Relaxed structures: AuAgCl6

Shear strain was applied to AuAgCl6 between [0001] and [1-100]. The strain is the decrease of the right angle between them, in hundredths of a radian. Only the atoms relaxed in the strained cells.

AuAgCl6 (P312), relaxed in SCAN+rVV10 (VASP):
{"group": "P312", "cell": {"a": 6.047, "c": 5.782}, "sites": [["Ag", "1a", 0, 0, 0], ["Au", "1d", "1/3", "2/3", 0.5], ["Cl", "6l", 0.0097, 0.353, 0.2651]]}

AuAgCl6 (P312), +1.12% shear strain between [0001] and [1-100], relaxed in r2SCAN (our DFT code):
8
Lattice="0.0296 5.3042 3.0624 -0.0296 -5.3042 3.0624 5.8405 0.0328 0" pbc="T T T"
Ag 0 0 0.004
Cl 1.54 -1.782 1.117
Cl 4.274 -3.424 2.062
Cl 4.286 -0.057 2.117
Au 2.91 -1.752 3.064
Cl 1.544 -0.052 4.011
Cl 1.534 -3.418 4.056
Cl 4.283 -1.778 5.005

AuAgCl6 (P312), +1.12% shear strain between [0001] and [1-100], relaxed in PBEsol (our DFT code):
8
Lattice="0.0293 5.2263 3.0174 -0.0293 -5.2263 3.0174 5.7685 0.0323 0" pbc="T T T"
Ag 0 0 0.004
Cl 1.507 -1.758 1.075
Cl 4.236 -3.396 2.017
Cl 4.25 -0.033 2.073
Au 2.874 -1.726 3.019
Cl 1.498 -3.392 4.008
Cl 1.511 -0.027 3.966
Cl 4.245 -1.751 4.959

AuAgCl6 (P312), +1.12% shear strain between [0001] and [1-100], relaxed in SCAN+rVV10 (VASP):
8
Lattice="0.0293 5.2364 3.0232 -0.0293 -5.2364 3.0232 5.7828 0.0324 0" pbc="T T T"
Ag 0 0 0.007
Cl 1.524 -1.787 1.096
Cl 4.24 -3.371 2.012
Cl 4.242 -0.036 2.106
Au 2.881 -1.729 3.024
Cl 1.523 -0.035 3.943
Cl 1.521 -3.372 4.026
Cl 4.239 -1.774 4.949

AuAgCl6 (P312), +2.25% shear strain between [0001] and [1-100], relaxed in r2SCAN (our DFT code):
8
Lattice="0.0595 5.3042 3.0624 -0.0595 -5.3042 3.0624 5.8405 0.0659 0" pbc="T T T"
Ag 0 0 0.008
Cl 1.532 -1.768 1.117
Cl 4.259 -3.409 2.057
Cl 4.282 -0.044 2.118
Au 2.9 -1.735 3.066
Cl 1.539 -0.03 4.013
Cl 1.517 -3.398 4.052
Cl 4.273 -1.761 5.006

AuAgCl6 (P312), +2.25% shear strain between [0001] and [1-100], relaxed in PBEsol (our DFT code):
8
Lattice="0.0588 5.2263 3.0174 -0.0588 -5.2263 3.0174 5.7685 0.0649 0" pbc="T T T"
Ag -0.001 -0.001 0.008
Cl 1.499 -1.745 1.074
Cl 4.22 -3.381 2.011
Cl 4.246 -0.02 2.075
Au 2.865 -1.709 3.021
Cl 1.481 -3.373 4.003
Cl 1.506 -0.007 3.969
Cl 4.236 -1.733 4.959

AuAgCl6 (P312), +2.25% shear strain between [0001] and [1-100], relaxed in SCAN+rVV10 (VASP):
8
Lattice="0.0589 5.2364 3.0232 -0.0589 -5.2364 3.0232 5.7828 0.065 0" pbc="T T T"
Ag 0 0 0.015
Cl 1.516 -1.778 1.094
Cl 4.232 -3.352 2.008
Cl 4.233 -0.019 2.107
Au 2.872 -1.713 3.024
Cl 1.512 -0.02 3.943
Cl 1.511 -3.357 4.022
Cl 4.227 -1.752 4.949

AuAgCl6 (P312), +3.38% shear strain between [0001] and [1-100], relaxed in r2SCAN (our DFT code):
8
Lattice="0.0894 5.3042 3.0624 -0.0894 -5.3042 3.0624 5.8405 0.0989 0" pbc="T T T"
Ag 0 -0.001 0.012
Cl 1.524 -1.754 1.116
Cl 4.242 -3.394 2.053
Cl 4.278 -0.031 2.12
Au 2.89 -1.718 3.067
Cl 1.502 -3.378 4.048
Cl 1.534 -0.01 4.014
Cl 4.263 -1.744 5.006

AuAgCl6 (P312), +3.38% shear strain between [0001] and [1-100], relaxed in PBEsol (our DFT code):
8
Lattice="0.0883 5.2263 3.0174 -0.0883 -5.2263 3.0174 5.7685 0.0975 0" pbc="T T T"
Ag 0 -0.001 0.012
Cl 1.492 -1.733 1.074
Cl 4.202 -3.366 2.006
Cl 4.242 -0.007 2.077
Au 2.855 -1.692 3.023
Cl 1.464 -3.353 3.999
Cl 1.502 0.012 3.971
Cl 4.226 -1.714 4.959

AuAgCl6 (P312), +3.38% shear strain between [0001] and [1-100], relaxed in SCAN+rVV10 (VASP):
8
Lattice="0.0885 5.2364 3.0232 -0.0885 -5.2364 3.0232 5.7828 0.0977 0" pbc="T T T"
Ag 5.782 0.094 0.02
Cl 1.513 -1.765 1.09
Cl 4.217 -3.337 2.007
Cl 4.228 -0.006 2.11
Au 2.862 -1.695 3.026
Cl 1.502 -0.002 3.942
Cl 1.496 -3.338 4.017
Cl 4.217 -1.73 4.95

AuAgCl6 (P312), +3.38% shear strain between [0001] and [1-100], relaxed in LDA (SIESTA):
8
Lattice="0.0878 5.0927 2.9403 -0.0878 -5.0927 2.9403 5.7351 0.095 0" pbc="T T T"
Ag 0 0 0.01
Cl 1.512 1.793 1.062
Cl 4.313 3.349 1.973
Cl 4.251 0.099 2.058
Au 2.838 -1.65 2.948
Cl 1.476 0.12 3.838
Cl 1.543 3.314 3.914
Cl 4.286 1.793 4.78
